Relaxed structures: Hf2Te3S3

In a sheet of Hf2Te3S3, one S atom in 12 (next to 2 Hf and 1 Te) was replaced by Se or I. All runs used one cell of 32 atoms, in which the atoms and the in-plane lattice relaxed.

Se substituting for S (next to 2 Hf and 1 Te) in a sheet of Hf2Te3S3, 1 in 12, relaxed in PBE:
32
Lattice="-7.5288 -5.4869 0 7.5288 -5.4869 0 0 0 19.7705" pbc="T T F"
Te 0.003 -10.898 6.49
Te -3.767 -5.411 6.49
Te -0.001 -5.419 6.493
Te 3.765 -5.419 6.493
S -3.768 -8.196 6.875
S 0.001 -8.189 6.872
S 3.764 -8.189 6.872
S 0.003 -2.709 6.875
Hf -1.879 -9.387 8.154
Hf 1.882 -9.384 8.16
Hf -1.886 -3.9 8.154
Hf 1.882 -3.908 8.162
S -1.882 -6.927 9.469
S 1.882 -6.922 9.463
S -1.883 -1.44 9.469
S 1.882 -1.44 9.489
Te 0 -9.647 10.372
Te -3.765 -4.16 10.372
Te -0.008 -4.159 10.367
Te 3.773 -4.159 10.367
Hf -3.75 -6.917 11.347
Hf 0.001 -6.91 11.34
Hf 3.763 -6.91 11.34
Hf -0.014 -1.43 11.347
S 1.882 -5.708 12.723
S -1.864 -5.746 12.769
S 5.628 -5.746 12.769
Se -5.647 -5.653 12.913
Te -1.88 -8.161 13.305
Te 1.882 -8.103 13.349
Te -1.885 -2.674 13.305
Te 1.882 -2.737 13.288

I substituting for S (next to 2 Hf and 1 Te) in a sheet of Hf2Te3S3, 1 in 12, relaxed in PBE:
32
Lattice="-7.5016 -5.7596 0 7.4979 -5.7547 0 0 0 19.7705" pbc="T T F"
Te -0.014 -10.795 6.238
Te -0.002 -5.013 6.245
Te -3.771 -5.615 6.664
Te 3.73 -5.605 6.697
S -3.772 -8.418 6.899
S 0.004 -8.417 6.905
S 3.721 -8.438 6.879
S -0.017 -2.646 6.938
Hf -1.918 -9.616 8.133
Hf -1.95 -3.877 8.139
Hf 1.898 -9.635 8.168
Hf 1.905 -3.851 8.179
S -1.894 -7.417 9.549
S 1.868 -7.402 9.532
S -1.906 -1.673 9.554
S 1.869 -1.614 9.604
Te -0.024 -10.256 10.337
Te -0.05 -4.523 10.299
Te -3.77 -4.475 10.397
Te 3.773 -4.495 10.362
Hf -3.708 -7.438 11.326
Hf 0.008 -7.408 11.331
Hf -0.075 -1.699 11.302
Hf 3.71 -7.403 11.354
S 1.851 -6.11 12.703
S -1.863 -6.222 12.762
S 5.596 -6.23 12.764
Te 1.866 -3.228 13.052
Te -1.879 -8.623 13.307
I -5.654 -5.988 13.324
Te -1.878 -2.877 13.309
Te 1.855 -8.573 13.352
